Relaxed structures: InAlS2

In InAlS2, every S atom was replaced by O or Te. Each began in the structure of InAlS2, and the atoms and the lattice relaxed within its symmetry.

InAlS2 (Cm), relaxed in HSE06 (VASP):
{"group": "Cm", "cell": {"a": 6.059, "b": 12.777, "c": 6.093, "beta": 118.86}, "sites": [["Al", "2a", 0.1902, 0.5, 0.423], ["Al", "2a", 0.4185, 0, 0.6983], ["In", "4b", 0.4973, 0.3156, 0.9984], ["S", "2a", 0.0863, 0, 0.7622], ["S", "2a", 0.2571, 0.5, 0.0939], ["S", "4b", 0.4873, 0.133, 0.4944]]}

InAlS2 (Cm), relaxed in PBEsol (VASP):
{"group": "Cm", "cell": {"a": 6.014, "b": 11.817, "c": 6.062, "beta": 119.72}, "sites": [["Al", "2a", 0.1852, 0.5, 0.4191], ["Al", "2a", 0.415, 0, 0.6974], ["In", "4b", 0.0052, 0.1981, 0.0006], ["S", "2a", 0.0863, 0, 0.771], ["S", "2a", 0.2661, 0.5, 0.0972], ["S", "4b", 0.4792, 0.1449, 0.4886]]}

InAlO2 (Cm), relaxed in HSE06 (VASP):
{"group": "Cm", "cell": {"a": 5.051, "b": 13.53, "c": 5.032, "beta": 119.85}, "sites": [["Al", "2a", 0.0981, 0.5, 0.3051], ["Al", "2a", 0.3112, 0, 0.5914], ["In", "4b", 0.4433, 0.3432, 0.9417], ["O", "2a", 0.296, 0, 0.9267], ["O", "2a", 0.4325, 0.5, 0.2882], ["O", "4b", 0.0271, 0.4078, 0.5211]]}

InAlO2 (Cm), relaxed in PBEsol (VASP) (doubtful: it relaxed to a cell whose proportions differ from the given one's by over 8%):
{"group": "Cm", "cell": {"a": 5.07, "b": 11.972, "c": 5.033, "beta": 119.99}, "sites": [["Al", "2a", 0.2041, 0.5, 0.3017], ["Al", "2a", 0.277, 0, 0.5893], ["In", "4b", 0.0085, 0.171, 0.9585], ["O", "2a", 0.1318, 0.5, 0.9208], ["O", "2a", 0.3472, 0, 0.2774], ["O", "4b", 0.4906, 0.395, 0.5154]]}

InAlO2 (Cm), relaxed in r2SCAN (VASP) (doubtful: it relaxed to a cell whose proportions differ from the given one's by over 8%):
{"group": "Cm", "cell": {"a": 5.061, "b": 12.34, "c": 5.022, "beta": 120.09}, "sites": [["Al", "2a", 0.0995, 0.5, 0.303], ["Al", "2a", 0.3123, 0, 0.5897], ["In", "4b", 0.4417, 0.3302, 0.95], ["O", "2a", 0.2947, 0, 0.9241], ["O", "2a", 0.4324, 0.5, 0.2815], ["O", "4b", 0.0281, 0.3991, 0.5192]]}

InAlTe2 (Cm), relaxed in HSE06 (VASP):
{"group": "Cm", "cell": {"a": 6.898, "b": 12.683, "c": 6.866, "beta": 119.88}, "sites": [["Al", "2a", 0.0808, 0.5, 0.3063], ["Al", "2a", 0.3103, 0, 0.5693], ["In", "4b", 0.0063, 0.2088, 0.0085], ["Te", "2a", 0.2235, 0, 0.8976], ["Te", "2a", 0.4027, 0.5, 0.2129], ["Te", "4b", 0.0244, 0.3403, 0.5169]]}

InAlTe2 (Cm), relaxed in PBEsol (VASP):
{"group": "Cm", "cell": {"a": 6.835, "b": 11.97, "c": 6.713, "beta": 120.05}, "sites": [["Al", "2a", 0.2271, 0.5, 0.3095], ["Al", "2a", 0.258, 0, 0.5645], ["In", "4b", 0.0008, 0.2261, 0.0173], ["Te", "2a", 0.1822, 0.5, 0.8904], ["Te", "2a", 0.3014, 0, 0.1929], ["Te", "4b", 0.494, 0.3284, 0.5225]]}
